Relaxed structures: Cr3B4

Films of Cr3B4 with (100) faces were cut to different thicknesses. Each has the bulk's composition, and bare surfaces. The in-plane lattice was held at the bulk's, and all atoms relaxed.

Cr3B4 (Immm), relaxed in PBE (VASP):
{"group": "Immm", "cell": {"a": 2.918, "b": 2.938, "c": 13.021}, "sites": [["B", "4i", 0, 0, 0.36], ["B", "4j", 0, 0.5, 0.4336], ["Cr", "2d", 0, 0.5, 0], ["Cr", "4i", 0, 0, 0.1859]]}

The (100) surface of Cr3B4 (Immm), 4.4 Å film, relaxed in PBE (VASP) (doubtful):
21
Lattice="13.0204 0 0 0 2.938 0 0 0 15.9192" pbc="T T F"
B 0.852 0 6.389
B 12.169 0 6.389
B 1.735 1.469 6.543
B 11.285 1.469 6.543
Cr 4.004 1.469 6.62
Cr 9.016 1.469 6.62
Cr 6.51 0 6.679
Cr 2.384 0 7.96
B 4.655 0 7.96
B 8.366 0 7.96
Cr 10.636 0 7.96
Cr 0 1.469 7.96
B 5.628 1.469 7.96
B 7.392 1.469 7.96
Cr 6.51 0 9.24
Cr 4.004 1.469 9.299
Cr 9.016 1.469 9.299
B 1.735 1.469 9.376
B 11.285 1.469 9.376
B 0.852 0 9.531
B 12.169 0 9.531

The (100) surface of Cr3B4 (Immm), 5.8 Å film, relaxed in PBE (VASP) (doubtful):
28
Lattice="13.0204 0 0 0 2.938 0 0 0 17.3787" pbc="T T F"
B 0.86 0 6.38
B 12.16 0 6.38
B 1.737 1.469 6.517
B 11.284 1.469 6.517
Cr 6.51 0 6.731
Cr 4.016 1.469 6.659
Cr 9.004 1.469 6.659
Cr 2.431 0 7.882
Cr 10.59 0 7.882
Cr 0 1.469 7.924
B 4.689 0 7.95
B 8.332 0 7.95
B 5.642 1.469 7.97
B 7.379 1.469 7.97
B 0.868 0 9.409
B 12.152 0 9.409
B 1.822 1.469 9.428
B 11.199 1.469 9.428
Cr 6.51 0 9.455
Cr 4.08 1.469 9.497
Cr 8.941 1.469 9.497
Cr 0 1.469 10.648
Cr 2.494 0 10.719
Cr 10.527 0 10.719
B 4.774 0 10.862
B 8.247 0 10.862
B 5.65 1.469 10.999
B 7.371 1.469 10.999

The (100) surface of Cr3B4 (Immm), 7.3 Å film, relaxed in PBE (VASP) (doubtful):
35
Lattice="13.0204 0 0 0 2.938 0 0 0 18.8383" pbc="T T F"
B 0.858 0 6.401
B 12.162 0 6.401
B 1.727 1.469 6.547
B 11.294 1.469 6.547
Cr 3.997 1.469 6.632
Cr 9.024 1.469 6.632
Cr 6.51 0 6.674
Cr 2.425 0 7.939
B 4.687 0 7.915
B 8.333 0 7.915
Cr 10.595 0 7.939
B 5.641 1.469 7.917
B 7.379 1.469 7.917
Cr 0 1.469 8.003
B 0.86 0 9.419
Cr 6.51 0 9.419
B 12.16 0 9.419
B 1.802 1.469 9.419
Cr 4.077 1.469 9.419
Cr 8.943 1.469 9.419
B 11.218 1.469 9.419
Cr 0 1.469 10.835
Cr 2.425 0 10.899
B 4.687 0 10.924
B 8.333 0 10.924
Cr 10.595 0 10.899
B 5.641 1.469 10.921
B 7.379 1.469 10.921
Cr 6.51 0 12.164
Cr 3.997 1.469 12.206
Cr 9.024 1.469 12.206
B 1.727 1.469 12.291
B 11.294 1.469 12.291
B 0.858 0 12.437
B 12.162 0 12.437
